Relaxed structures: Ti2SiGe

One point defect at a time was put into Ti2SiGe: Ti-on-Si antisite; Ti vacancy (site 2 of 2); Ge vacancy. The perfect cell has 32 atoms. Its lattice was held, and the atoms relaxed.

A neutral Ti-on-Si antisite in Ti2SiGe (Pmmm), 32-atom cell, relaxed in PBE (VASP):
{"group": "Fmmm", "cell": {"a": 8.914, "b": 14.644, "c": 15.154}, "sites": [["Ge", "16k", 0.25, 0.1261, 0.25], ["Ge", "16o", 0.2307, 0.1238, 0], ["Si", "4b", 0, 0, 0.5], ["Si", "8c", 0, 0.25, 0.25], ["Si", "8h", 0, 0.244, 0], ["Si", "8i", 0, 0, 0.2549], ["Ti", "4a", 0, 0, 0], ["Ti", "16j", 0.25, 0.25, 0.1245], ["Ti", "16m", 0, 0.1265, 0.1324], ["Ti", "16m", 0, 0.1276, 0.3801], ["Ti", "16n", 0.2481, 0, 0.3738]]}

A neutral Ti vacancy (site 2 of 2) in Ti2SiGe (Pmmm), 32-atom cell, relaxed in PBE (VASP):
{"group": "Fmmm", "cell": {"a": 8.914, "b": 14.644, "c": 15.154}, "sites": [["Ge", "16m", 0, 0.1201, 0.377], ["Ge", "16m", 0, 0.1265, 0.1241], ["Si", "16j", 0.25, 0.25, 0.124], ["Si", "16n", 0.2476, 0, 0.1265], ["Ti", "4a", 0, 0, 0], ["Ti", "8c", 0, 0.25, 0.25], ["Ti", "8h", 0, 0.2495, 0.5], ["Ti", "8i", 0, 0, 0.2464], ["Ti", "16k", 0.25, 0.1255, 0.25], ["Ti", "16o", 0.243, 0.1245, 0.5]]}
